Relaxed structures from a DFT study of F on O's site in Pb2ZrTiO6 (R3m)

They can include metastable forms and reference structures, such as a clean host or a free molecule. Learned potentials proposed many of the starting structures, and made any amorphous part.

A periodic cell (FO35Pb12Ti6Zr6, charge +1), relaxed in r2SCAN:
60
Lattice="5.7339 -6.621 -4.7477 -2.867 8.2762 -4.7477 5.7339 6.621 4.7477" pbc="T T T"
O 4.161 2.52 -7.616
Ti 2.871 1.658 -6.229
O 5.694 -1.649 -5.318
O 4.295 0.846 -5.301
O 2.819 3.344 -5.318
O 4.25 5.825 -5.316
O 7.139 5.782 -5.306
F 1.394 5.813 -5.241
Pb 2.968 -1.677 -4.859
Pb 5.83 3.264 -4.796
Zr 5.73 -0.017 -3.85
Zr 2.943 4.937 -3.853
Zr 8.616 4.974 -3.883
O 7.25 -0.884 -2.869
O 5.74 1.753 -2.861
O 1.335 4.123 -2.887
O 7.091 4.085 -2.856
O 2.832 6.727 -2.887
O 8.612 6.727 -2.858
O 7.211 9 -2.855
O 4.21 9.065 -2.866
O 4.187 -0.851 -2.843
O 4.368 4.051 -2.831
O 1.521 9.089 -2.837
Pb 5.959 -3.401 -2.521
Pb 2.955 1.712 -2.457
Pb 5.805 6.679 -2.451
Pb 8.602 1.681 -2.432
Pb 0.027 6.562 -2.437
Ti 2.705 -1.579 -1.635
Ti 8.607 -1.634 -1.497
Ti 0.014 3.291 -1.524
Ti 5.769 3.333 -1.482
Ti 2.855 8.247 -1.515
O 2.847 -0.014 -0.553
O 8.575 0.003 -0.553
O 1.433 2.507 -0.568
O 5.75 4.975 -0.559
O 1.426 7.446 -0.558
O 4.3 7.453 -0.565
O 2.832 9.919 -0.556
O 4.309 12.404 -0.561
O 4.313 2.491 -0.545
O 7.172 2.482 -0.546
O 10.041 2.492 -0.547
O 7.168 7.459 -0.542
Pb 5.823 0.009 -0.058
Pb 2.859 4.935 -0.041
Pb 5.746 9.916 -0.044
Zr 2.896 1.605 0.839
Zr 5.69 6.622 0.85
Zr 8.617 1.689 0.9
O 2.789 3.387 1.874
O 8.606 3.437 1.9
O 4.205 5.725 1.887
O 7.214 5.756 1.913
O 5.707 8.38 1.868
O 4.363 10.706 1.895
Pb 5.666 3.229 2.304
Pb 5.715 6.628 4.718

A periodic cell (FO35Pb12Ti6Zr6, charge +1), relaxed in r2SCAN:
60
Lattice="5.7339 -6.621 -4.7477 -2.867 8.2762 -4.7477 5.7339 6.621 4.7477" pbc="T T T"
O 4.173 2.525 -7.617
Ti 2.842 1.633 -6.267
O 5.737 -1.646 -5.279
O 4.294 0.876 -5.298
O 2.806 3.312 -5.324
O 1.405 5.817 -5.279
O 4.283 5.809 -5.335
O 7.138 5.798 -5.247
Pb 0.046 3.311 -4.791
Pb 5.815 3.339 -4.791
Zr 5.609 0.054 -3.969
Zr 2.896 4.947 -3.912
Zr 8.656 4.979 -3.855
O 4.185 -0.866 -2.862
O 1.349 4.11 -2.851
O 4.371 4.086 -2.869
O 2.839 6.715 -2.869
O 8.627 6.743 -2.866
O 4.165 9.112 -2.862
F 7.133 -0.838 -2.813
O 5.739 1.75 -2.849
O 7.072 4.142 -2.842
O 1.466 9.019 -2.822
O 7.229 9.028 -2.845
Pb 5.817 -3.408 -2.468
Pb 8.724 1.662 -2.467
Pb 0.165 6.627 -2.495
Pb 2.825 1.69 -2.427
Pb 5.775 6.553 -2.439
Ti 8.702 -1.705 -1.475
Ti 2.906 -1.642 -1.495
Ti 0.013 3.344 -1.481
Ti 5.763 3.266 -1.525
Ti 2.88 8.274 -1.472
O 8.509 0 -0.58
O 1.419 2.475 -0.565
O 4.257 2.537 -0.556
O 5.646 4.97 -0.557
O 4.302 7.458 -0.564
O 2.809 0.01 -0.543
O 7.143 2.534 -0.522
O 10.031 2.478 -0.547
O 1.444 7.437 -0.524
O 7.172 7.419 -0.55
O 2.85 9.93 -0.532
O 4.305 12.401 -0.549
Pb 3.04 4.896 -0.174
Pb 0.119 0.012 -0.056
Pb 5.801 -0.047 -0.047
Pb 8.557 4.893 -0.043
Zr 8.632 1.602 0.849
Zr 2.905 1.676 0.896
Zr 5.733 6.606 0.884
O 8.518 3.381 1.885
O 2.774 3.478 1.864
O 7.207 5.711 1.898
O 4.101 5.823 1.874
O 5.718 8.369 1.887
O 4.376 10.677 1.914
Pb 5.979 3.231 2.258

A periodic cell (FO35Pb12Ti6Zr6, charge +1), relaxed in r2SCAN:
60
Lattice="5.7339 -6.621 -4.7477 -2.867 8.2762 -4.7477 5.7339 6.621 4.7477" pbc="T T T"
O 4.142 2.514 -7.552
Ti 2.91 1.656 -6.223
O 5.625 -1.646 -5.312
O 2.718 3.347 -5.287
O 4.307 5.751 -5.292
O 7.187 5.808 -5.29
F 1.494 5.868 -5.256
O 4.221 0.841 -5.214
Pb 3.11 -1.59 -4.908
Pb 0.095 3.249 -4.822
Pb 5.9 3.25 -4.814
Zr 5.836 -0.041 -3.863
Zr 8.649 4.973 -3.89
Zr 2.994 4.92 -3.836
O 4.201 -0.799 -2.868
O 7.073 4.065 -2.861
O 1.263 4.222 -2.885
O 2.759 6.713 -2.861
O 7.176 8.971 -2.859
O 1.531 9.104 -2.852
O 3.021 -3.205 -2.766
O 7.252 -0.986 -2.831
O 5.691 1.718 -2.84
O 4.346 4.02 -2.774
O 8.529 6.7 -2.803
O 4.216 9.041 -2.828
Pb 5.868 -3.374 -2.495
Pb 3.169 1.569 -2.521
Pb 8.731 1.792 -2.456
Pb 0.185 6.506 -2.492
Pb 5.901 6.722 -2.477
Ti 2.702 -1.639 -1.608
Ti 8.595 -1.619 -1.478
Ti 0.068 3.264 -1.515
Ti 5.803 3.344 -1.472
Ti 2.909 8.244 -1.494
O 1.396 7.464 -0.559
O 2.957 -0.028 -0.542
O 8.647 -0.031 -0.5
O 10.09 2.435 -0.512
O 4.362 2.459 -0.509
O 7.202 2.479 -0.536
O 1.452 2.572 -0.498
O 5.698 4.952 -0.51
O 4.282 7.47 -0.507
O 7.126 7.47 -0.532
O 2.769 9.911 -0.536
O 4.414 12.387 -0.436
Pb 11.307 -0.019 -0.058
Pb 5.733 0.039 -0.042
Pb 2.994 4.856 -0.047
Zr 2.83 1.561 0.828
Zr 8.579 1.722 0.911
Zr 5.74 6.606 0.873
O 2.973 3.354 1.879
O 4.224 5.746 1.912
O 5.727 8.381 1.904
O 7.215 5.719 1.974
O 4.269 10.613 1.966
Pb 5.472 3.184 2.248

A periodic cell (FO77Pb26Ti13Zr13, charge +1), relaxed in r2SCAN:
130
Lattice="11.4679 -3.3105 4.7477 8.6009 1.6552 -9.4954 2.867 8.2762 9.4954" pbc="T T T"
O 9.929 2.494 -7.619
Ti 8.599 1.65 -6.242
O 7.169 0.831 -5.313
O 10.044 0.849 -5.312
O 12.904 0.829 -5.309
O 15.784 0.828 -5.31
O 8.569 3.34 -5.334
Pb 11.534 3.245 -4.79
Zr 11.467 -0.016 -3.867
Zr 17.212 0.011 -3.845
Zr 8.676 4.925 -3.84
O 12.993 -0.879 -2.863
O 15.683 -0.879 -2.864
O 18.719 -0.9 -2.873
O 11.498 1.742 -2.865
O 5.749 1.755 -2.874
O 7.076 4.115 -2.899
O 12.82 4.081 -2.872
O 17.213 1.763 -2.847
O 10.131 4.066 -2.846
Pb 8.615 1.623 -2.423
Pb 14.292 1.585 -2.44
Pb 11.493 6.644 -2.414
Ti 17.058 3.392 -1.621
Ti 14.339 -1.667 -1.494
Ti 5.749 3.312 -1.502
Ti 11.488 3.305 -1.479
O 2.867 0 -0.565
O 8.603 -0.001 -0.567
O 14.33 -0.01 -0.562
O 4.31 2.486 -0.565
O 7.186 2.487 -0.58
O 10.052 2.464 -0.565
O 12.916 2.47 -0.566
O 15.785 2.478 -0.57
O 11.485 4.961 -0.556
O 17.202 4.955 -0.57
O 10.043 7.443 -0.567
O 12.905 7.445 -0.564
F 18.608 2.503 -0.514
Pb 5.76 -0.024 -0.02
Pb 11.476 0.012 -0.021
Pb 17.202 -0.039 -0.026
Pb 8.609 4.966 -0.022
Pb 14.322 4.978 -0.015
Zr 2.902 1.637 0.865
Zr 8.611 1.657 0.879
Zr 14.352 1.661 0.884
Zr 11.469 6.621 0.893
Zr 17.205 6.603 0.885
O 11.475 -1.558 1.886
O 4.395 0.771 1.889
O 7.088 0.783 1.885
O 10.121 0.775 1.888
O 12.821 0.782 1.882
O 15.853 0.762 1.883
O 2.803 3.395 1.878
O 8.601 3.405 1.887
O 14.336 3.412 1.885
O 20.057 3.398 1.86
O 7.258 5.735 1.882
O 9.95 5.745 1.889
O 12.986 5.742 1.89
O 18.732 5.749 1.888
O 15.675 5.756 1.889
O 11.493 8.383 1.884
Pb 8.604 -1.67 2.328
Pb 14.34 -1.639 2.314
Pb 5.771 3.304 2.307
Pb 11.487 3.319 2.323
Pb 17.236 3.289 2.314
Pb 14.354 8.249 2.321
Pb 8.599 8.273 2.313
Ti 11.478 -0.003 3.245
Ti 5.75 -0.008 3.254
Ti 8.606 4.962 3.26
Ti 14.343 4.953 3.26
Ti 20.072 4.962 3.253
O 10.031 -0.814 4.189
O 12.904 -0.823 4.186
O 5.73 1.652 4.183
O 11.446 1.652 4.189
O 17.215 1.657 4.173
O 4.285 4.122 4.175
O 7.16 4.129 4.177
O 10.035 4.126 4.188
O 12.897 4.13 4.186
O 15.771 4.128 4.191
O 18.639 4.133 4.183
O 8.601 6.62 4.186
O 14.33 6.621 4.184
O 20.075 6.618 4.185
Pb 8.674 1.615 4.657
Pb 14.341 1.663 4.707
Pb 5.753 6.639 4.72
Pb 11.478 6.596 4.72
Pb 17.222 6.611 4.722
Zr 5.697 3.333 5.6
Zr 11.46 3.296 5.649
Zr 17.206 3.301 5.633
Zr 8.612 8.271 5.63
O 7.234 2.44 6.635
O 9.94 2.426 6.647
O 13.001 2.439 6.62
O 15.686 2.407 6.627
O 5.729 5.063 6.625
O 11.468 5.062 6.632
O 17.209 5.057 6.63
O 4.394 7.393 6.63
O 7.091 7.393 6.629
O 10.12 7.386 6.635
O 12.816 7.392 6.632
Pb 11.662 -0.109 6.974
Pb 8.633 5.029 7.063
Pb 14.338 4.966 7.065
Ti 14.33 1.666 7.993
Ti 5.743 6.618 8.002
Ti 11.481 6.614 8.007
O 12.856 0.841 8.907
O 14.326 3.303 8.931
O 7.177 5.796 8.928
O 10.034 5.794 8.932
O 12.904 5.779 8.936
O 15.769 5.778 8.927
O 18.642 5.792 8.935
Pb 11.515 3.331 9.475
Zr 14.35 4.969 10.384
O 12.824 4.078 11.371
O 8.613 6.713 11.379
Pb 14.332 4.957 14.211

A periodic cell (FO77Pb26Ti13Zr13, charge +1), relaxed in r2SCAN:
130
Lattice="11.4679 -3.3105 4.7477 8.6009 1.6552 -9.4954 2.867 8.2762 9.4954" pbc="T T T"
O 9.913 2.56 -7.629
Ti 8.613 1.649 -6.249
O 7.176 0.832 -5.333
O 12.928 0.806 -5.335
O 15.797 0.845 -5.325
O 10.058 0.893 -5.312
O 8.531 3.355 -5.348
Pb 11.589 3.254 -4.812
Zr 11.472 -0.015 -3.888
Zr 17.22 0.036 -3.856
Zr 8.706 4.928 -3.857
O 13.01 -0.867 -2.891
O 15.695 -0.864 -2.876
O 18.712 -0.909 -2.897
O 11.593 1.745 -2.885
O 5.795 1.772 -2.888
O 17.284 1.785 -2.854
O 12.8 4.146 -2.891
O 7.053 4.179 -2.928
O 10.106 4.011 -2.837
Pb 14.221 1.586 -2.467
Pb 8.614 1.632 -2.436
Pb 11.576 6.709 -2.449
Ti 17.055 3.379 -1.627
Ti 14.356 -1.652 -1.501
Ti 5.763 3.325 -1.522
Ti 11.493 3.335 -1.494
O 2.847 0.016 -0.583
O 8.583 0.007 -0.573
O 14.311 0.01 -0.579
O 10.105 2.421 -0.568
O 4.34 2.484 -0.575
O 7.229 2.537 -0.608
O 12.961 2.517 -0.593
O 11.477 4.964 -0.554
O 17.216 4.968 -0.586
O 12.932 7.43 -0.587
O 10.069 7.487 -0.584
O 15.838 2.47 -0.544
F 18.649 2.543 -0.538
Pb 17.228 -0.022 -0.05
Pb 5.785 -0.039 -0.037
Pb 11.483 0.057 -0.033
Pb 8.621 4.98 -0.027
Pb 14.305 4.992 -0.034
Zr 2.923 1.636 0.852
Zr 8.624 1.668 0.87
Zr 14.371 1.674 0.869
Zr 11.478 6.641 0.873
Zr 17.22 6.6 0.864
O 20.049 3.404 1.841
O 11.516 -1.54 1.884
O 4.383 0.742 1.873
O 15.832 0.734 1.879
O 7.075 0.829 1.871
O 10.103 0.755 1.88
O 12.798 0.846 1.862
O 2.85 3.408 1.856
O 8.632 3.424 1.863
O 14.337 3.428 1.876
O 7.253 5.726 1.867
O 18.742 5.75 1.867
O 9.947 5.796 1.879
O 12.987 5.752 1.863
O 15.673 5.792 1.883
O 11.538 8.409 1.869
Pb 8.595 -1.661 2.309
Pb 14.38 -1.63 2.297
Pb 5.803 3.338 2.298
Pb 11.548 3.324 2.3
Pb 17.339 3.28 2.279
Pb 14.387 8.219 2.298
Pb 8.618 8.305 2.303
Ti 5.76 0.007 3.239
Ti 11.495 -0.002 3.231
Ti 8.63 4.977 3.247
Ti 14.379 4.953 3.245
Ti 20.101 4.984 3.237
O 10.057 -0.816 4.183
O 12.938 -0.774 4.164
O 5.677 1.654 4.176
O 11.411 1.67 4.18
O 17.205 1.672 4.155
O 7.186 4.117 4.163
O 18.661 4.13 4.163
O 4.321 4.156 4.162
O 10.05 4.166 4.175
O 12.901 4.151 4.168
O 15.776 4.161 4.193
O 8.588 6.631 4.181
O 14.313 6.636 4.163
O 20.078 6.634 4.164
Pb 8.759 1.646 4.641
Pb 14.398 1.644 4.701
Pb 5.761 6.646 4.707
Pb 11.492 6.58 4.703
Pb 17.246 6.634 4.704
Zr 5.731 3.338 5.593
Zr 11.505 3.298 5.63
Zr 17.226 3.323 5.615
Zr 8.623 8.274 5.623
O 15.7 2.434 6.612
O 9.918 2.51 6.61
O 13.021 2.451 6.621
O 5.751 5.079 6.607
O 11.457 5.077 6.61
O 17.223 5.07 6.623
O 4.372 7.366 6.613
O 10.127 7.4 6.621
O 12.825 7.414 6.631
O 7.068 7.451 6.623
O 7.213 2.419 6.653
Pb 11.671 -0.142 6.963
Pb 8.731 4.97 7.036
Pb 14.388 4.954 7.054
Ti 14.352 1.67 7.987
Ti 5.783 6.632 7.993
Ti 11.498 6.627 7.995
O 12.901 0.821 8.91
O 14.34 3.313 8.92
O 7.189 5.828 8.932
O 10.049 5.792 8.911
O 12.911 5.789 8.921
O 15.785 5.778 8.911
O 18.654 5.824 8.931
Pb 11.524 3.339 9.459
Zr 14.364 4.997 10.367
O 12.832 4.091 11.351
O 8.66 6.721 11.351
Pb 14.341 4.973 14.194

A periodic cell (FO35Pb12Ti6Zr6, charge +1), relaxed in HSE06:
60
Lattice="5.7339 -6.621 -4.7477 -2.867 8.2762 -4.7477 5.7339 6.621 4.7477" pbc="T T T"
O 4.17 2.51 -7.631
Ti 2.876 1.658 -6.216
O 5.693 -1.654 -5.333
O 4.283 0.847 -5.314
O 2.831 3.333 -5.327
F 1.383 5.823 -5.265
O 4.264 5.814 -5.327
O 7.134 5.788 -5.323
Pb 2.963 -1.673 -4.816
Pb 5.828 3.259 -4.758
Pb 8.576 8.287 -4.738
Zr 8.614 4.974 -3.872
Zr 5.73 -0.018 -3.844
Zr 2.944 4.94 -3.844
O 4.181 -0.853 -2.865
O 7.243 -0.892 -2.878
O 5.737 1.746 -2.874
O 1.337 4.12 -2.901
O 7.089 4.085 -2.87
O 2.837 6.723 -2.894
O 8.601 6.722 -2.87
O 7.211 9.013 -2.868
O 1.518 9.081 -2.853
O 4.212 9.064 -2.882
O 4.368 4.059 -2.841
Pb 5.979 -3.407 -2.503
Pb 2.963 1.715 -2.436
Pb 8.605 1.684 -2.413
Pb 0.039 6.56 -2.418
Pb 5.813 6.688 -2.427
Pb 2.804 11.503 -2.425
Ti 2.689 -1.569 -1.624
Ti 8.609 -1.632 -1.479
Ti 0.013 3.292 -1.506
Ti 5.767 3.336 -1.469
Ti 2.861 8.249 -1.493
O 2.84 -0.012 -0.579
O 8.573 -0.006 -0.567
O 1.423 2.509 -0.585
O 4.316 2.488 -0.562
O 7.168 2.492 -0.562
O 10.039 2.496 -0.563
O 5.748 4.965 -0.565
O 1.433 7.449 -0.57
O 4.296 7.455 -0.575
O 7.173 7.458 -0.56
O 2.833 9.917 -0.572
O 4.302 12.415 -0.584
Pb 5.82 0.011 -0.014
Pb 2.862 4.939 -0.003
Pb 5.744 9.908 -0.005
Zr 2.898 1.607 0.848
Zr 8.615 1.694 0.908
Zr 5.694 6.624 0.864
O 2.798 3.383 1.861
O 8.596 3.438 1.888
O 4.203 5.727 1.873
O 7.216 5.754 1.904
O 5.708 8.379 1.86
O 4.362 10.706 1.879

A periodic cell (FO35Pb12Ti6Zr6, net moment 1 μB), relaxed in HSE06:
60
Lattice="5.7339 -6.621 -4.7477 -2.867 8.2762 -4.7477 5.7339 6.621 4.7477" pbc="T T T"
O 4.163 2.544 -7.615
Ti 2.883 1.665 -6.219
O 5.697 -1.638 -5.342
O 4.285 0.873 -5.315
O 2.821 3.336 -5.321
O 4.26 5.806 -5.326
O 7.117 5.783 -5.31
F 1.438 5.821 -5.2
Pb 5.828 3.262 -4.755
Pb 0.021 3.282 -4.737
Zr 5.721 -0.016 -3.867
Zr 8.617 4.976 -3.863
Zr 2.961 4.918 -3.831
O 7.224 -0.887 -2.89
O 4.178 -0.821 -2.869
O 5.735 1.743 -2.88
O 7.093 4.065 -2.877
O 1.324 4.159 -2.892
O 2.84 6.714 -2.892
O 8.625 6.73 -2.871
O 4.216 9.049 -2.896
O 7.214 8.994 -2.875
O 4.402 4.072 -2.841
O 1.528 9.076 -2.838
Pb 5.999 -3.412 -2.509
Pb 2.907 1.58 -2.404
Pb 8.576 1.69 -2.422
Pb 0.072 6.531 -2.417
Pb 5.816 6.707 -2.432
Ti 2.763 -1.638 -1.608
Ti 8.617 -1.65 -1.485
Ti 0.007 3.295 -1.501
Ti 5.746 3.332 -1.478
Ti 2.865 8.264 -1.497
O 8.544 -0.013 -0.59
O 7.16 2.473 -0.589
O 10.041 2.465 -0.588
O 5.757 4.968 -0.577
O 1.438 7.451 -0.575
O 4.301 7.468 -0.596
O 7.165 7.465 -0.58
O 2.843 9.911 -0.568
O 4.237 12.389 -0.57
O 2.804 0.111 -0.532
O 4.315 2.518 -0.544
O 1.401 2.559 -0.549
Pb 0.072 -0.001 0
Pb 5.822 0.002 -0.007
Pb 2.847 4.931 -0.003
Pb 8.592 4.951 -0.028
Zr 2.927 1.62 0.863
Zr 8.637 1.656 0.868
Zr 5.688 6.623 0.861
O 8.563 3.388 1.82
O 7.199 5.79 1.831
O 2.767 3.417 1.872
O 4.193 5.731 1.873
O 5.74 8.393 1.856
O 4.364 10.698 1.871
Pb 5.765 3.263 2.339

A periodic cell (FO35Pb12Ti6Zr6, charge +1), relaxed in DD-RSH-CAM:
60
Lattice="5.7339 -6.621 -4.7477 -2.867 8.2762 -4.7477 5.7339 6.621 4.7477" pbc="T T T"
O 4.171 2.508 -7.636
Ti 2.876 1.658 -6.219
O 5.695 -1.657 -5.342
O 4.279 0.845 -5.325
O 2.841 3.329 -5.334
F 1.377 5.825 -5.276
O 4.268 5.809 -5.334
O 7.13 5.789 -5.333
Pb 2.962 -1.672 -4.794
Pb 0.011 3.288 -4.733
Pb 5.831 3.259 -4.737
Pb 8.573 8.288 -4.721
Zr 8.614 4.976 -3.869
Zr 5.728 -0.02 -3.839
Zr 2.947 4.939 -3.841
O 4.176 -0.854 -2.874
O 7.242 -0.897 -2.883
O 5.738 1.746 -2.881
O 1.34 4.118 -2.907
O 7.09 4.082 -2.874
O 2.844 6.722 -2.898
O 8.596 6.725 -2.877
O 7.217 9.022 -2.874
O 1.522 9.075 -2.863
O 4.213 9.063 -2.888
O 4.372 4.06 -2.847
Pb 5.987 -3.414 -2.48
Pb 2.957 1.716 -2.412
Pb 8.605 1.683 -2.386
Pb 0.04 6.563 -2.393
Pb 5.81 6.685 -2.4
Pb 2.802 11.506 -2.399
Ti 2.69 -1.568 -1.624
Ti 8.608 -1.632 -1.481
Ti 0.011 3.293 -1.508
Ti 5.765 3.337 -1.471
Ti 2.863 8.249 -1.494
O 2.834 -0.009 -0.592
O 8.572 -0.01 -0.575
O 1.418 2.51 -0.595
O 4.317 2.487 -0.573
O 7.165 2.494 -0.571
O 10.038 2.5 -0.573
O 5.749 4.961 -0.571
O 1.436 7.451 -0.578
O 4.296 7.456 -0.58
O 7.174 7.46 -0.571
O 2.834 9.915 -0.581
O 4.296 12.423 -0.597
Pb 5.821 0.009 0.007
Pb 2.861 4.941 0.016
Zr 2.9 1.605 0.849
Zr 8.614 1.698 0.913
Zr 5.696 6.622 0.872
O 2.796 3.381 1.854
O 8.589 3.443 1.881
O 4.198 5.727 1.868
O 7.222 5.754 1.902
O 5.708 8.382 1.853
O 4.366 10.709 1.868

A periodic cell (FO35Pb12Ti6Zr6, net moment 1 μB), relaxed in DD-RSH-CAM:
60
Lattice="5.7339 -6.621 -4.7477 -2.867 8.2762 -4.7477 5.7339 6.621 4.7477" pbc="T T T"
O 4.168 2.543 -7.619
Ti 2.886 1.662 -6.22
O 5.702 -1.638 -5.351
O 4.287 0.862 -5.328
O 2.838 3.33 -5.323
O 4.266 5.804 -5.333
O 7.117 5.785 -5.322
F 1.433 5.815 -5.21
Pb 0.019 3.281 -4.715
Pb 5.831 3.259 -4.731
Pb -2.795 8.28 -4.728
Pb 2.962 8.274 -4.733
Zr 5.716 -0.018 -3.854
Zr 8.628 4.986 -3.867
Zr 2.959 4.922 -3.833
O 7.22 -0.891 -2.894
O 4.172 -0.825 -2.877
O 5.732 1.744 -2.89
O 7.099 4.07 -2.885
O 1.329 4.15 -2.902
O 2.845 6.711 -2.899
O 8.618 6.735 -2.88
O 4.218 9.044 -2.902
O 7.225 9.007 -2.883
O 4.406 4.076 -2.846
O 1.535 9.068 -2.85
Pb 6.012 -3.423 -2.486
Pb 2.897 1.584 -2.373
Pb 8.564 1.688 -2.4
Pb 0.073 6.531 -2.398
Pb 5.81 6.708 -2.404
Pb 2.903 11.546 -2.378
Ti 2.771 -1.637 -1.615
Ti 8.619 -1.648 -1.487
Ti 0.004 3.295 -1.5
Ti 5.746 3.335 -1.482
Ti 2.865 8.261 -1.497
O 8.545 -0.013 -0.591
O 4.316 2.525 -0.552
O 7.159 2.474 -0.599
O 10.035 2.472 -0.598
O 1.393 2.558 -0.557
O 5.757 4.969 -0.586
O 1.436 7.444 -0.587
O 4.3 7.466 -0.597
O 7.163 7.473 -0.588
O 2.842 9.908 -0.578
O 4.24 12.397 -0.583
O 2.803 0.111 -0.544
Pb 2.837 4.934 0.02
Pb 8.577 4.955 -0.005
Zr 2.934 1.607 0.859
Zr 8.637 1.662 0.878
Zr 5.686 6.62 0.869
O 8.552 3.393 1.812
O 7.199 5.791 1.821
O 5.732 8.396 1.848
O 2.763 3.41 1.868
O 4.188 5.729 1.867
O 4.371 10.706 1.862
